Relaxed structures: LaZnIn

In LaZnIn, every Zn atom was replaced by Li, Cu or Cd. Each began in the structure of LaZnIn, and the atoms and the lattice relaxed within its symmetry.

LaZnIn (P63mc), relaxed in r2SCAN (VASP):
{"group": "P6_3mc", "cell": {"a": 4.773, "c": 7.842}, "sites": [["In", "2b", "1/3", "2/3", 0.7767], ["La", "2a", 0, 0, 0.0007], ["Zn", "2b", "1/3", "2/3", 0.2008]]}

LaLiIn (P63/mmc), relaxed in PBEsol (Quantum ESPRESSO):
{"group": "P6_3/mmc", "cell": {"a": 5.087, "c": 6.697}, "sites": [["In", "2c", "1/3", "2/3", 0.25], ["La", "2a", 0, 0, 0], ["Li", "2d", "1/3", "2/3", 0.75]]}

LaCuIn (P63/mmc), unstable to distortion according to a learned potential, relaxed in r2SCAN (VASP) (doubtful: the cell's symmetry or starting geometry may have kept it from a lower structure):
{"group": "P6_3/mmc", "cell": {"a": 4.709, "c": 7.737}, "sites": [["Cu", "2d", "1/3", "2/3", 0.75], ["In", "2c", "1/3", "2/3", 0.25], ["La", "2a", 0, 0, 0]]}

LaCuIn (P63/mmc), unstable to distortion according to a learned potential, relaxed in PBEsol (Quantum ESPRESSO) (doubtful: it relaxed to a cell whose proportions differ from the given one's by over 8%):
{"group": "P6_3/mmc", "cell": {"a": 4.729, "c": 7.136}, "sites": [["Cu", "2d", "1/3", "2/3", 0.75], ["In", "2c", "1/3", "2/3", 0.25], ["La", "2a", 0, 0, 0]]}

LaCdIn (P63mc), relaxed in PBEsol (Quantum ESPRESSO):
{"group": "P6_3mc", "cell": {"a": 4.907, "c": 7.709}, "sites": [["Cd", "2b", "1/3", "2/3", 0.203], ["In", "2b", "1/3", "2/3", 0.7808], ["La", "2a", 0, 0, 0.4944]]}

LaCuIn (P63/mmc), held on the lattice of LaZnIn, relaxed in r2SCAN (VASP):
{"group": "P6_3/mmc", "cell": {"a": 4.773, "c": 7.842}, "sites": [["Cu", "2d", "1/3", "2/3", 0.75], ["In", "2c", "1/3", "2/3", 0.25], ["La", "2a", 0, 0, 0]]}

LaCuIn (P63/mmc), held on the lattice of LaZnIn, relaxed in PBEsol (Quantum ESPRESSO):
{"group": "P6_3/mmc", "cell": {"a": 4.728, "c": 7.645}, "sites": [["Cu", "2d", "1/3", "2/3", 0.75], ["In", "2c", "1/3", "2/3", 0.25], ["La", "2a", 0, 0, 0]]}
